Relaxed structures: Nb2Mo2SSe7

The amount of Sb in Nb2Mo2SSe7 was varied, by putting it in place of one Nb atom (next to 3 S and 3 Se) in cells of 36 and 24 atoms. In each cell the atoms and the lattice relaxed.

Sb substituting for Nb (next to 3 S and 3 Se) in Nb2Mo2SSe7 (P3m1), 16.7% Sb, relaxed in PBE+D3(BJ) (VASP):
{"group": "P31m", "cell": {"a": 5.827, "c": 25.113}, "sites": [["Mo", "1a", 0, 0, 0.1252], ["Mo", "2b", "1/3", "2/3", 0.1252], ["Mo", "3c", 0, 0.3332, 0.8756], ["Nb", "2b", "1/3", "2/3", 0.6209], ["Nb", "3c", 0, 0.3327, 0.3761], ["S", "3c", 0, 0.3676, 0.5571], ["Sb", "1a", 0, 0, 0.6187], ["Se", "1a", 0, 0, 0.3081], ["Se", "1a", 0, 0, 0.4443], ["Se", "1a", 0, 0, 0.8099], ["Se", "1a", 0, 0, 0.9411], ["Se", "2b", "1/3", "2/3", 0.3083], ["Se", "2b", "1/3", "2/3", 0.4437], ["Se", "2b", "1/3", "2/3", 0.8102], ["Se", "2b", "1/3", "2/3", 0.9411], ["Se", "3c", 0, 0.3333, 0.0598], ["Se", "3c", 0, 0.3334, 0.1908], ["Se", "3c", 0, 0.3613, 0.6919]]}

Sb substituting for Nb (next to 3 S and 3 Se) in Nb2Mo2SSe7 (P3m1), 25% Sb, relaxed in PBE+D3(BJ) (VASP):
24
Lattice="2.904 1.6766 0 -2.904 1.6766 0 0 0 50.6243" pbc="T T T"
Se 0.968 1.677 1.311
Mo -0.968 1.677 2.961
Se 0.968 1.677 4.609
Se -0.968 1.677 7.605
Sb 0.968 1.677 9.661
S -0.968 1.677 11.4
Se 0.968 1.677 14.275
Nb -0.968 1.677 15.985
Se 0.968 1.677 17.692
Se -0.968 1.677 20.637
Mo 0.968 1.677 22.286
Se -0.968 1.677 23.933
Se 0.968 1.677 26.918
Mo -0.968 1.677 28.564
Se 0.968 1.677 30.214
Se -0.968 1.677 33.179
Nb 0.968 1.677 34.911
S -0.968 1.677 36.424
Se 0.968 1.677 39.298
Nb -0.968 1.677 41.004
Se 0.968 1.677 42.714
Se -0.968 1.677 45.655
Mo 0.968 1.677 47.304
Se -0.968 1.677 48.951
